Relaxed structures: MgGeP2

In MgGeP2, one Mg atom in 8 was replaced by Na, Ca or Mn. All runs used one cell of 32 atoms, in which the atoms and the lattice relaxed.

Na substituting for Mg in MgGeP2 (I-42d), 1 in 8, spin-polarized, relaxed in r2SCAN (VASP):
{"group": "I-4", "cell": {"a": 8.204, "c": 21.157}, "sites": [["Ge", "4e", 0, 0, 0.2516], ["Ge", "4f", 0, 0.5, 0.5003], ["Ge", "8g", 0.2464, 0.7508, 0.1254], ["Mg", "2a", 0, 0, 0], ["Mg", "2c", 0, 0.5, 0.25], ["Mg", "2d", 0, 0.5, 0.75], ["Mg", "8g", 0.2463, 0.7489, 0.8742], ["Na", "2b", 0, 0, 0.5], ["P", "8g", 0.0136, 0.7675, 0.1888], ["P", "8g", 0.0137, 0.2781, 0.4335], ["P", "8g", 0.0164, 0.2646, 0.9378], ["P", "8g", 0.0176, 0.7645, 0.6869]]}

Na substituting for Mg in MgGeP2 (I-42d), 1 in 8, spin-polarized, relaxed in PBEsol (VASP):
{"group": "I-4", "cell": {"a": 8.237, "c": 20.892}, "sites": [["Ge", "4e", 0, 0, 0.2516], ["Ge", "4f", 0, 0.5, 0.0002], ["Ge", "8g", 0.2466, 0.7505, 0.1252], ["Mg", "2a", 0, 0, 0], ["Mg", "2c", 0, 0.5, 0.25], ["Mg", "2d", 0, 0.5, 0.75], ["Mg", "8g", 0.2462, 0.7488, 0.8742], ["Na", "2b", 0, 0, 0.5], ["P", "8g", 0.0134, 0.2769, 0.4336], ["P", "8g", 0.014, 0.7674, 0.1888], ["P", "8g", 0.0165, 0.265, 0.938], ["P", "8g", 0.0178, 0.7645, 0.687]]}

Ca substituting for Mg in MgGeP2 (I-42d), 1 in 8, relaxed in r2SCAN (VASP):
{"group": "I-4", "cell": {"a": 8.264, "c": 20.991}, "sites": [["Ca", "2b", 0, 0, 0.5], ["Ge", "4e", 0, 0, 0.2525], ["Ge", "4f", 0, 0.5, 0.0017], ["Ge", "8g", 0.2461, 0.2467, 0.874], ["Mg", "2a", 0, 0, 0], ["Mg", "2c", 0, 0.5, 0.25], ["Mg", "2d", 0, 0.5, 0.75], ["Mg", "8g", 0.2461, 0.7529, 0.8734], ["P", "8g", 0.0153, 0.2658, 0.9384], ["P", "8g", 0.0158, 0.2788, 0.4316], ["P", "8g", 0.0158, 0.7689, 0.1898], ["P", "8g", 0.0163, 0.7644, 0.6863]]}

Ca substituting for Mg in MgGeP2 (I-42d), 1 in 8, relaxed in PBEsol (VASP):
{"group": "I-4", "cell": {"a": 8.288, "c": 20.756}, "sites": [["Ca", "2b", 0, 0, 0.5], ["Ge", "4e", 0, 0, 0.2525], ["Ge", "4f", 0, 0.5, 0.0017], ["Ge", "8g", 0.246, 0.247, 0.8741], ["Mg", "2a", 0, 0, 0], ["Mg", "2c", 0, 0.5, 0.25], ["Mg", "2d", 0, 0.5, 0.75], ["Mg", "8g", 0.2461, 0.7531, 0.8733], ["P", "8g", 0.0152, 0.266, 0.9385], ["P", "8g", 0.0157, 0.278, 0.4317], ["P", "8g", 0.0161, 0.7645, 0.6863], ["P", "8g", 0.0163, 0.7687, 0.1898]]}

Mn substituting for Mg in MgGeP2 (I-42d), 1 in 8, spin-polarized, relaxed in r2SCAN (VASP):
{"group": "I-4", "cell": {"a": 8.114, "c": 21.238}, "sites": [["Ge", "4e", 0, 0, 0.249], ["Ge", "4f", 0, 0.5, 0.5005], ["Ge", "8g", 0.2486, 0.2487, 0.3753], ["Mg", "2a", 0, 0, 0], ["Mg", "2c", 0, 0.5, 0.25], ["Mg", "2d", 0, 0.5, 0.75], ["Mg", "8g", 0.2483, 0.2484, 0.6242], ["Mn", "2b", 0, 0, 0.5], ["P", "8g", 0.0145, 0.7637, 0.1866], ["P", "8g", 0.0147, 0.7655, 0.688], ["P", "8g", 0.0152, 0.2649, 0.9372], ["P", "8g", 0.0155, 0.26, 0.4396]]}

Mn substituting for Mg in MgGeP2 (I-42d), 1 in 8, spin-polarized, relaxed in PBEsol (VASP):
{"group": "I-4", "cell": {"a": 8.107, "c": 21.113}, "sites": [["Ge", "4e", 0, 0, 0.2481], ["Ge", "4f", 0, 0.5, 0.5009], ["Ge", "8g", 0.2474, 0.2477, 0.3754], ["Mg", "2a", 0, 0, 0], ["Mg", "2c", 0, 0.5, 0.25], ["Mg", "2d", 0, 0.5, 0.75], ["Mg", "8g", 0.2465, 0.7533, 0.3766], ["Mn", "2b", 0, 0, 0.5], ["P", "8g", 0.0138, 0.7626, 0.1857], ["P", "8g", 0.0144, 0.7659, 0.6884], ["P", "8g", 0.0153, 0.2649, 0.9369], ["P", "8g", 0.0164, 0.2556, 0.4416]]}
